Relaxed structures: SiO2

Biaxial strain was applied to SiO2 in the (0001) plane. Positive strain is tensile. The atoms and the rest of the lattice relaxed, so that the only stress is the imposed one.

SiO2 (P63/mmc), -2.4% biaxial strain in the (0001) plane, relaxed in PBEsol (VASP):
{"group": "P6_3/mmc", "cell": {"a": 5.133, "c": 8.743}, "sites": [["O", "2c", "1/3", "2/3", 0.25], ["O", "6g", 0, 0.5, 0], ["Si", "4f", "1/3", "2/3", 0.066]]}

SiO2 (P63/mmc), -1.2% biaxial strain in the (0001) plane, relaxed in PBEsol (VASP):
{"group": "P6_3/mmc", "cell": {"a": 5.196, "c": 8.661}, "sites": [["O", "2c", "1/3", "2/3", 0.25], ["O", "6g", 0, 0.5, 0], ["Si", "4f", "1/3", "2/3", 0.0642]]}

SiO2 (P63/mmc), +1.2% biaxial strain in the (0001) plane, relaxed in PBEsol (VASP):
{"group": "P6_3/mmc", "cell": {"a": 5.322, "c": 8.508}, "sites": [["O", "2c", "1/3", "2/3", 0.25], ["O", "6g", 0, 0.5, 0], ["Si", "4f", "1/3", "2/3", 0.0607]]}

SiO2 (P63/mmc), +2.4% biaxial strain in the (0001) plane, relaxed in PBEsol (VASP):
{"group": "P6_3/mmc", "cell": {"a": 5.386, "c": 8.437}, "sites": [["O", "2c", "1/3", "2/3", 0.25], ["O", "6g", 0, 0.5, 0], ["Si", "4f", "1/3", "2/3", 0.0591]]}

SiO2 (P63/mmc), +2.4% biaxial strain in the (0001) plane, other dimensions held, relaxed in PBEsol (VASP):
{"group": "P6_3/mmc", "cell": {"a": 5.386, "c": 8.583}, "sites": [["O", "2c", "1/3", "2/3", 0.25], ["O", "6g", 0, 0.5, 0], ["Si", "4f", "1/3", "2/3", 0.0606]]}
